Relaxed structures: NbPt6Ni2

Films of NbPt6Ni2 with (100) faces were cut to different thicknesses. Each has the bulk's composition, and bare surfaces. Indices refer to the conventional cell of the ordered crystal (C2/m). The in-plane lattice was held at the bulk's, and all atoms relaxed.

NbPt6Ni2 (C2/m), relaxed in PBEsol:
{"group": "C2/m", "cell": {"a": 11.615, "b": 3.826, "c": 6.101, "beta": 108.92}, "sites": [["Nb", "2a", 0, 0, 0], ["Ni", "4i", 0.0527, 0.5, 0.3311], ["Pt", "4i", 0.1066, 0, 0.6657], ["Pt", "4i", 0.1583, 0.5, 0.0018], ["Pt", "4i", 0.2202, 0, 0.3342]]}

The (100) surface of NbPt6Ni2 (C2/m), 5.5 Å film, relaxed in r2SCAN:
9
Lattice="3.8421 0 0 0 6.1511 0 0 0 17.8381" pbc="T T F"
Pt 1.921 3.209 6.726
Pt 0 1.365 7.167
Pt 1.921 5.671 7.764
Ni 0 3.892 8.302
Nb 1.921 1.898 8.919
Ni 0 6.055 9.536
Pt 1.921 4.276 10.074
Pt 0 2.432 10.672
Pt 1.921 0.587 11.112

The (100) surface of NbPt6Ni2 (C2/m), 5.5 Å film, relaxed in PBEsol:
9
Lattice="3.826 0 0 0 6.1013 0 0 0 17.8381" pbc="T T F"
Pt 1.913 3.17 6.723
Pt 0 1.342 7.176
Pt 1.913 5.606 7.762
Ni 0 3.839 8.315
Nb 1.913 1.883 8.919
Ni 0 6.028 9.523
Pt 1.913 4.261 10.076
Pt 0 2.423 10.662
Pt 1.913 0.595 11.115

The (100) surface of NbPt6Ni2 (C2/m), 11.0 Å film, relaxed in r2SCAN:
18
Lattice="3.8421 0 0 0 6.1511 0 0 0 23.3321" pbc="T T F"
Pt 1.921 3.223 6.718
Pt 0 1.365 7.112
Pt 1.921 5.668 7.778
Ni 0 3.94 8.333
Nb 1.921 1.896 8.862
Ni 0 0.072 9.497
Pt 1.921 4.348 10.102
Pt 0 2.482 10.615
Pt 1.921 0.676 11.333
Pt 0 5.018 11.999
Pt 1.921 3.213 12.717
Pt 0 1.346 13.23
Ni 1.921 5.622 13.835
Nb 0 3.798 14.47
Ni 1.921 1.754 14.999
Pt 0 0.026 15.555
Pt 1.921 4.329 16.22
Pt 0 2.471 16.614

The (100) surface of NbPt6Ni2 (C2/m), 11.0 Å film, relaxed in PBEsol:
18
Lattice="3.826 0 0 0 6.1013 0 0 0 23.3321" pbc="T T F"
Pt 1.913 3.178 6.724
Pt 0 1.34 7.142
Pt 1.913 5.6 7.786
Ni 0 3.868 8.352
Nb 1.913 1.877 8.881
Ni 0 0.065 9.505
Pt 1.913 4.317 10.11
Pt 0 2.465 10.634
Pt 1.913 0.673 11.341
Pt 0 4.975 11.991
Pt 1.913 3.183 12.698
Pt 0 1.331 13.222
Ni 1.913 5.583 13.827
Nb 0 3.771 14.451
Ni 1.913 1.78 14.98
Pt 0 0.048 15.546
Pt 1.913 4.308 16.19
Pt 0 2.47 16.608

The (100) surface of NbPt6Ni2 (C2/m), 16.5 Å film, relaxed in r2SCAN:
27
Lattice="3.8421 0 0 0 6.1511 0 0 0 28.8261" pbc="T T F"
Pt 1.921 3.214 6.711
Pt 0 1.357 7.105
Pt 1.921 5.663 7.76
Ni 0 3.931 8.323
Nb 1.921 1.886 8.856
Ni 0 0.063 9.493
Pt 1.921 4.349 10.086
Pt 0 2.476 10.604
Pt 1.921 0.678 11.326
Pt 0 5.025 11.994
Pt 1.921 3.211 12.669
Pt 0 1.342 13.243
Ni 1.921 5.635 13.84
Nb 0 3.796 14.413
Ni 1.921 1.957 14.986
Pt 0 0.099 15.583
Pt 1.921 4.381 16.158
Pt 0 2.567 16.832
Pt 1.921 0.763 17.5
Pt 0 5.116 18.222
Pt 1.921 3.243 18.741
Ni 0 1.378 19.334
Nb 1.921 5.706 19.97
Ni 0 3.661 20.503
Pt 1.921 1.929 21.066
Pt 0 0.084 21.721
Pt 1.921 4.378 22.115

The (100) surface of NbPt6Ni2 (C2/m), 16.5 Å film, relaxed in PBEsol:
27
Lattice="3.826 0 0 0 6.1013 0 0 0 28.8261" pbc="T T F"
Pt 1.913 3.169 6.73
Pt 0 1.332 7.146
Pt 1.913 5.594 7.782
Ni 0 3.859 8.354
Nb 1.913 1.866 8.886
Ni 0 0.054 9.512
Pt 1.913 4.314 10.107
Pt 0 2.457 10.635
Pt 1.913 0.671 11.345
Pt 0 4.974 11.998
Pt 1.913 3.176 12.671
Pt 0 1.323 13.243
Ni 1.913 5.584 13.841
Nb 0 3.765 14.413
Ni 1.913 1.946 14.985
Pt 0 0.106 15.583
Pt 1.913 4.354 16.155
Pt 0 2.556 16.828
Pt 1.913 0.759 17.481
Pt 0 5.074 18.191
Pt 1.913 3.216 18.719
Ni 0 1.375 19.314
Nb 1.913 5.665 19.94
Ni 0 3.672 20.472
Pt 1.913 1.936 21.044
Pt 0 0.098 21.68
Pt 1.913 4.361 22.096

The (100) surface of NbPt6Ni2 (C2/m), 22.0 Å film, relaxed in r2SCAN:
36
Lattice="3.8421 0 0 0 6.1511 0 0 0 34.32" pbc="T T F"
Pt 1.921 3.216 6.701
Pt 0 1.359 7.095
Pt 1.921 5.665 7.75
Ni 0 3.936 8.311
Nb 1.921 1.888 8.845
Ni 0 0.064 9.483
Pt 1.921 4.352 10.076
Pt 0 2.479 10.591
Pt 1.921 0.68 11.318
Pt 0 5.026 11.985
Pt 1.921 3.21 12.657
Pt 0 1.342 13.233
Ni 1.921 5.634 13.829
Nb 0 3.792 14.401
Ni 1.921 1.954 14.98
Pt 0 0.098 15.573
Pt 1.921 4.377 16.144
Pt 0 2.57 16.826
Pt 1.921 0.769 17.494
Pt 0 5.114 18.176
Pt 1.921 3.241 18.747
Ni 0 1.385 19.34
Nb 1.921 5.698 19.919
Ni 0 3.856 20.491
Pt 1.921 1.997 21.087
Pt 0 0.129 21.663
Pt 1.921 4.464 22.335
Pt 0 2.66 23.002
Pt 1.921 0.86 23.729
Pt 0 5.138 24.244
Ni 1.921 3.275 24.837
Nb 0 1.451 25.475
Ni 1.921 5.554 26.009
Pt 0 3.825 26.57
Pt 1.921 1.98 27.225
Pt 0 0.123 27.619

The (100) surface of NbPt6Ni2 (C2/m), 22.0 Å film, relaxed in PBEsol:
36
Lattice="3.826 0 0 0 6.1013 0 0 0 34.32" pbc="T T F"
Pt 1.913 3.163 6.729
Pt 0 1.325 7.146
Pt 1.913 5.588 7.782
Ni 0 3.855 8.352
Nb 1.913 1.86 8.885
Ni 0 0.048 9.513
Pt 1.913 4.308 10.108
Pt 0 2.451 10.633
Pt 1.913 0.665 11.346
Pt 0 4.969 11.999
Pt 1.913 3.169 12.671
Pt 0 1.317 13.245
Ni 1.913 5.578 13.84
Nb 0 3.757 14.413
Ni 1.913 1.939 14.991
Pt 0 0.1 15.584
Pt 1.913 4.346 16.153
Pt 0 2.554 16.834
Pt 1.913 0.758 17.486
Pt 0 5.067 18.167
Pt 1.913 3.212 18.736
Ni 0 1.373 19.329
Nb 1.913 5.657 19.907
Ni 0 3.836 20.48
Pt 1.913 1.995 21.075
Pt 0 0.143 21.649
Pt 1.913 4.445 22.321
Pt 0 2.647 22.974
Pt 1.913 0.861 23.687
Pt 0 5.105 24.212
Ni 1.913 3.264 24.807
Nb 0 1.452 25.435
Ni 1.913 5.558 25.968
Pt 0 3.826 26.538
Pt 1.913 1.987 27.174
Pt 0 0.149 27.591
